Relaxed structures: W3MoN4

In W3MoN4, one N atom in 12 (next to 6 W) was replaced by B or S. All runs used one cell of 24 atoms, in which the atoms and the lattice relaxed.

W3MoN4 (Cm), relaxed in PBE (VASP):
{"group": "Cm", "cell": {"a": 7.622, "b": 2.874, "c": 7.642, "beta": 98.6}, "sites": [["Mo", "2a", 0.1265, 0, 0.8746], ["N", "2a", 0.0781, 0.5, 0.0905], ["N", "2a", 0.0853, 0, 0.5793], ["N", "2a", 0.3323, 0, 0.333], ["N", "2a", 0.3372, 0.5, 0.8311], ["W", "2a", 0.1241, 0.5, 0.3749], ["W", "2a", 0.3738, 0.5, 0.1227], ["W", "2a", 0.3761, 0, 0.6273]]}

B substituting for N (next to 6 W) in W3MoN4 (Cm), 1 in 12, relaxed in PBE (VASP):
24
Lattice="-3.8065 -4.3323 -0.0253 -3.8065 4.3323 -0.0253 1.1199 0 -7.5619" pbc="T T T"
Mo -3.781 -1.453 -6.65
Mo 0.019 0 -6.613
Mo -3.781 1.453 -6.65
N -1.624 -1.442 -6.293
N -5.437 0 -6.34
N -1.624 1.442 -6.293
W -2.163 -2.886 -4.769
W -2.178 0 -4.758
W -2.163 2.886 -4.769
N -3.822 -1.44 -4.431
N 0.008 0 -4.387
N -3.822 1.44 -4.431
W -4.329 -2.88 -2.863
W -4.342 0 -2.872
W -4.329 2.88 -2.863
N -5.958 -1.439 -2.543
B -2.16 0 -2.537
N -5.958 1.439 -2.543
W -6.523 0 -0.971
W -2.699 -1.446 -0.947
W -2.699 1.446 -0.947
N -4.305 -2.874 -0.711
N -4.31 0 -0.704
N -4.305 2.874 -0.711
